Relaxed structures: MgCd3S4

In MgCd3S4, every S atom was replaced by Se or Te. Each began in the structure of MgCd3S4, and the atoms and the lattice relaxed within its symmetry.

MgCd3S4 (P21/m), relaxed in r2SCAN (VASP):
{"group": "P2_1/m", "cell": {"a": 6.617, "b": 3.816, "c": 12.668, "beta": 100.02}, "sites": [["Cd", "2e", 0.1243, 0.25, 0.1211], ["Cd", "2e", 0.1257, 0.75, 0.6259], ["Cd", "2e", 0.3741, 0.75, 0.3708], ["Mg", "2e", 0.376, 0.25, 0.8764], ["S", "2e", 0.0079, 0.25, 0.7552], ["S", "2e", 0.2511, 0.25, 0.4985], ["S", "2e", 0.2627, 0.75, 0.9973], ["S", "2e", 0.4962, 0.75, 0.7566]]}

MgCd3S4 (P21/m), relaxed in optPBE-vdW (VASP):
{"group": "P2_1/m", "cell": {"a": 6.69, "b": 3.856, "c": 12.804, "beta": 100.02}, "sites": [["Cd", "2e", 0.124, 0.25, 0.1206], ["Cd", "2e", 0.1257, 0.75, 0.6259], ["Cd", "2e", 0.3738, 0.75, 0.3702], ["Mg", "2e", 0.3761, 0.25, 0.8766], ["S", "2e", 0.0097, 0.25, 0.7563], ["S", "2e", 0.2509, 0.25, 0.4978], ["S", "2e", 0.265, 0.75, 0.9972], ["S", "2e", 0.4953, 0.75, 0.7572]]}

MgCd3Se4 (P21/m), relaxed in r2SCAN (VASP):
{"group": "P2_1/m", "cell": {"a": 6.911, "b": 3.987, "c": 13.227, "beta": 100.0}, "sites": [["Cd", "2e", 0.1243, 0.25, 0.1218], ["Cd", "2e", 0.1252, 0.75, 0.6254], ["Cd", "2e", 0.3741, 0.75, 0.3714], ["Mg", "2e", 0.3755, 0.25, 0.876], ["Se", "2e", 0.0064, 0.25, 0.7547], ["Se", "2e", 0.2507, 0.25, 0.4983], ["Se", "2e", 0.2609, 0.75, 0.9982], ["Se", "2e", 0.4958, 0.75, 0.755]]}

MgCd3Se4 (P21/m), relaxed in PBEsol (VASP):
{"group": "P2_1/m", "cell": {"a": 6.856, "b": 3.955, "c": 13.12, "beta": 99.96}, "sites": [["Cd", "2e", 0.1246, 0.25, 0.1219], ["Cd", "2e", 0.1248, 0.75, 0.6254], ["Cd", "2e", 0.3744, 0.75, 0.3718], ["Mg", "2e", 0.3749, 0.25, 0.8755], ["Se", "2e", 0.0047, 0.25, 0.7553], ["Se", "2e", 0.2492, 0.25, 0.4971], ["Se", "2e", 0.2606, 0.75, 0.9996], ["Se", "2e", 0.4937, 0.75, 0.7529]]}

MgCd3Se4 (P21/m), relaxed in optPBE-vdW (VASP):
{"group": "P2_1/m", "cell": {"a": 7.012, "b": 4.04, "c": 13.419, "beta": 99.89}, "sites": [["Cd", "2e", 0.123, 0.25, 0.1203], ["Cd", "2e", 0.1239, 0.75, 0.6252], ["Cd", "2e", 0.3726, 0.75, 0.3694], ["Mg", "2e", 0.3732, 0.25, 0.8763], ["Se", "2e", 0.0072, 0.25, 0.7617], ["Se", "2e", 0.2453, 0.25, 0.4909], ["Se", "2e", 0.2692, 0.75, 0.003], ["Se", "2e", 0.4828, 0.75, 0.7506]]}

MgCd3Te4 (P21/m), unstable to distortion according to a learned potential, relaxed in r2SCAN (VASP):
{"group": "P2_1/m", "cell": {"a": 7.437, "b": 4.283, "c": 14.33, "beta": 99.69}, "sites": [["Cd", "2e", 0.1133, 0.25, 0.1177], ["Cd", "2e", 0.1223, 0.75, 0.6225], ["Cd", "2e", 0.3668, 0.75, 0.3674], ["Mg", "2e", 0.371, 0.25, 0.8739], ["Te", "2e", 0.0001, 0.75, 0.2361], ["Te", "2e", 0.2417, 0.25, 0.4861], ["Te", "2e", 0.2696, 0.75, 0.0073], ["Te", "2e", 0.4715, 0.75, 0.7432]]}

MgCd3Te4 (P21/m), unstable to distortion according to a learned potential, relaxed in PBEsol (VASP):
{"group": "P2_1/m", "cell": {"a": 7.333, "b": 4.228, "c": 14.054, "beta": 100.07}, "sites": [["Cd", "2e", 0.1248, 0.25, 0.1239], ["Cd", "2e", 0.1253, 0.75, 0.6247], ["Cd", "2e", 0.3755, 0.75, 0.3732], ["Mg", "2e", 0.3746, 0.25, 0.8754], ["Te", "2e", 0.0021, 0.25, 0.7523], ["Te", "2e", 0.251, 0.25, 0.499], ["Te", "2e", 0.2561, 0.75, 0.0002], ["Te", "2e", 0.496, 0.75, 0.7524]]}

MgCd3Te4 (P21/m), unstable to distortion according to a learned potential, relaxed in optPBE-vdW (VASP):
{"group": "P2_1/m", "cell": {"a": 7.526, "b": 4.327, "c": 14.524, "beta": 99.8}, "sites": [["Cd", "2e", 0.1148, 0.25, 0.1172], ["Cd", "2e", 0.122, 0.75, 0.6222], ["Cd", "2e", 0.3674, 0.75, 0.3668], ["Mg", "2e", 0.371, 0.25, 0.8737], ["Te", "2e", 0.001, 0.25, 0.7655], ["Te", "2e", 0.2425, 0.25, 0.4854], ["Te", "2e", 0.2726, 0.75, 0.0072], ["Te", "2e", 0.4697, 0.75, 0.7441]]}

MgCd3Se4 (P21/m), held on the lattice of MgCd3S4, relaxed in r2SCAN (VASP):
{"group": "P2_1/m", "cell": {"a": 6.616, "b": 3.816, "c": 12.667, "beta": 100.02}, "sites": [["Cd", "2e", 0.1237, 0.25, 0.1199], ["Cd", "2e", 0.125, 0.75, 0.6251], ["Cd", "2e", 0.3733, 0.75, 0.3699], ["Mg", "2e", 0.3756, 0.25, 0.8754], ["Se", "2e", 0.0077, 0.25, 0.7552], ["Se", "2e", 0.2527, 0.25, 0.4989], ["Se", "2e", 0.264, 0.75, 0.9969], ["Se", "2e", 0.4962, 0.75, 0.7569]]}

MgCd3Se4 (P21/m), held on the lattice of MgCd3S4, relaxed in PBEsol (VASP):
{"group": "P2_1/m", "cell": {"a": 6.557, "b": 3.788, "c": 12.558, "beta": 99.98}, "sites": [["Cd", "2e", 0.124, 0.25, 0.12], ["Cd", "2e", 0.1248, 0.75, 0.6251], ["Cd", "2e", 0.3735, 0.75, 0.3703], ["Mg", "2e", 0.3754, 0.25, 0.8748], ["Se", "2e", 0.0064, 0.25, 0.7547], ["Se", "2e", 0.2527, 0.25, 0.4992], ["Se", "2e", 0.2631, 0.75, 0.9971], ["Se", "2e", 0.4967, 0.75, 0.7561]]}

MgCd3Se4 (P21/m), held on the lattice of MgCd3S4, relaxed in optPBE-vdW (VASP):
{"group": "P2_1/m", "cell": {"a": 6.69, "b": 3.857, "c": 12.801, "beta": 100.02}, "sites": [["Cd", "2e", 0.1234, 0.25, 0.1196], ["Cd", "2e", 0.125, 0.75, 0.6247], ["Cd", "2e", 0.3731, 0.75, 0.3691], ["Mg", "2e", 0.3755, 0.25, 0.8755], ["Se", "2e", 0.0089, 0.25, 0.7556], ["Se", "2e", 0.2533, 0.25, 0.4985], ["Se", "2e", 0.2654, 0.75, 0.9969], ["Se", "2e", 0.4954, 0.75, 0.7575]]}
